Monoclinic Mg2SeS5 from first principles

This crystal was modelled from Mg2TeO5 (C2/c) by replacing O by S, then replacing Te by Se.

How was it computed?
We optimised the atoms and lattice with plane-wave r2SCAN in VASP, keeping the symmetry. We then ran the hybrid HSE06 (VASP) on the result. For comparison we relaxed it with PBEsol (VASP) and the machine-learned potential PET-OMat-S.

Computing times, on virtual CPUs of a shared Intel Xeon server
Method | k-points | One run
r2SCAN (VASP) | 6×6×4 | 4.5 min on 4 CPUs
PBEsol (VASP) | 6×6×4 | 3.3 min on 2 CPUs
rMGGAC (VASP) | 6×6×4 | 2.4 min on 8 CPUs
revTPSS (VASP) | 6×6×4 | 6.2 min on 2 CPUs
HSE06 (VASP) | 6×6×4 | 18 min on 16 CPUs
PET-OMat-S | n/a | under 1 s on 1 CPU
One run is the wall time to compute the 16-atom cell from scratch, at fixed geometry with those k-points, plus any analysis of its bands, orbitals and charges, which differs between methods. HSE06 (VASP) takes its exact exchange from every second k-point along each axis.

A machine-learned potential finds that this structure, once disturbed, distorts and gains at least 45 meV per atom. The formation energy's elemental references include the S8 molecule. HSE06 tends to make a metal's bands too wide and its moments too large, so a GGA is often nearer to measurement. The density of states is a broadened average over interpolated bands, and can be 20% or more from the value at the Fermi level itself.

Where are the atoms?
The crystal is monoclinic, C2/c (No. 15), with a = 12.119 Å, b = 6.460 Å, c = 8.662 Å, β = 103.1°. Its sites are S 4e (0, 0.173, 1/4), 8f (0.4069, 0.185, 0.066), 8f (0.2733, 0.290, 0.400); Mg 8f (0.3915, 0.004, 0.317); Se 4a (0, 0, 0).

What is known of its stability?
At 0 K, PET-OMat-S finds it unstable, with imaginary vibration at the zone centre (down to 161i cm⁻¹).

What does the calculation predict?
Method | Formation energy (eV/atom) | Volume per atom (Å³) | Bulk modulus (GPa) | Density of states within 0.4 eV of E_F (states/eV per atom)
r2SCAN | −0.569 | 20.64 | n/a | 0.36
HSE06 | n/a | n/a | n/a | 0.23
PBEsol | −0.525 | 20.04 | n/a | 0.37
PET-OMat-S | −0.462 | 21.27 | 39 | n/a

It has no band gap in r2SCAN, and the states at the Fermi level are mainly S p. It has none in HSE06 either.